Relaxed structures: Na2SO4

Films of Na2SO4 with (001) faces were cut to different thicknesses. Each has the bulk's composition, and bare surfaces. The in-plane lattice was held at the bulk's, and all atoms relaxed.

The (001) surface of Na2SO4 (Fddd), 6.2 Å film, relaxed in PBE (GPAW):
14
Lattice="5.8036 0 0 -2.7616 5.1045 0 0 0 17.8139" pbc="T T F"
O 4.13 0.254 6.463
O -1.088 4.85 6.463
S 2.902 0 7.276
Na 0.178 1.543 7.407
Na 2.864 3.562 7.407
O 2.625 1.219 8.135
O 0.417 3.885 8.135
O -0.277 1.219 9.679
O 3.319 3.885 9.679
Na 3.079 1.543 10.407
Na -0.037 3.562 10.407
S 0 0 10.538
O 1.229 0.254 11.351
O 1.813 4.85 11.351

The (001) surface of Na2SO4 (Fddd), 9.4 Å film, relaxed in PBE (GPAW):
21
Lattice="5.8036 0 0 -2.7616 5.1045 0 0 0 20.933" pbc="T T F"
O 4.127 0.262 6.481
O -1.085 4.842 6.481
S 2.902 0 7.301
Na 0.182 1.55 7.374
Na 2.86 3.554 7.374
O 2.616 1.218 8.156
O 0.426 3.886 8.156
O -0.317 1.199 9.621
O 3.359 3.905 9.621
S 0 0 10.466
Na 3.109 1.606 10.466
Na -0.067 3.499 10.466
O 1.206 0.292 11.312
O 1.837 4.812 11.312
O 3.215 2.224 12.777
O -0.173 2.88 12.777
Na 1.277 0.897 13.559
S -1.381 2.552 13.632
Na 1.765 4.207 13.559
O 4.775 1.35 14.452
O -1.733 3.754 14.452

The (001) surface of Na2SO4 (Fddd), 12.5 Å film, relaxed in PBE (GPAW):
28
Lattice="5.8036 0 0 -2.7616 5.1045 0 0 0 24.052" pbc="T T F"
O 4.128 0.261 6.473
O -1.086 4.844 6.473
S 2.902 0 7.291
Na 0.181 1.547 7.38
Na 2.861 3.557 7.38
O 2.617 1.219 8.147
O 0.425 3.886 8.147
O -0.31 1.2 9.635
O 3.352 3.905 9.635
Na 3.106 1.599 10.444
Na -0.064 3.505 10.444
S 0 0 10.486
O 1.208 0.286 11.329
O 1.834 4.819 11.329
O 3.215 2.267 12.723
O -0.173 2.838 12.723
Na 1.317 0.953 13.609
S -1.381 2.552 13.566
Na 1.725 4.152 13.609
O 4.733 1.353 14.417
O -1.691 3.752 14.417
O 1.806 1.333 15.905
O 1.236 3.771 15.905
Na 4.242 1.005 16.672
Na -1.2 4.099 16.672
S 1.521 2.552 16.761
O 0.295 2.291 17.579
O 2.747 2.813 17.579

The (001) surface of Na2SO4 (Fddd), 15.6 Å film, relaxed in PBE (GPAW):
35
Lattice="5.8036 0 0 -2.7616 5.1045 0 0 0 27.1711" pbc="T T F"
O 4.127 0.261 6.476
O -1.085 4.844 6.476
S 2.902 0 7.294
Na 0.181 1.548 7.378
Na 2.861 3.556 7.378
O 2.617 1.219 8.15
O 0.425 3.886 8.15
O -0.311 1.2 9.63
O 3.353 3.904 9.63
Na 3.108 1.601 10.449
Na -0.066 3.503 10.449
S 0 0 10.479
O 1.208 0.286 11.322
O 1.834 4.818 11.322
O 3.218 2.261 12.737
O -0.176 2.844 12.737
Na 1.312 0.947 13.586
S -1.381 2.552 13.586
Na 1.73 4.157 13.586
O 4.74 1.354 14.434
O -1.698 3.751 14.434
O 1.844 1.354 15.849
O 1.198 3.751 15.849
Na 4.212 0.944 16.722
S 1.521 2.552 16.692
Na -1.17 4.161 16.722
O 0.318 2.254 17.541
O 2.724 2.85 17.541
O 4.109 0.33 19.021
O -1.067 4.775 19.021
Na 0.246 1.656 19.793
Na 2.796 3.448 19.793
S 2.902 0 19.877
O 2.548 1.202 20.695
O 0.494 3.902 20.695
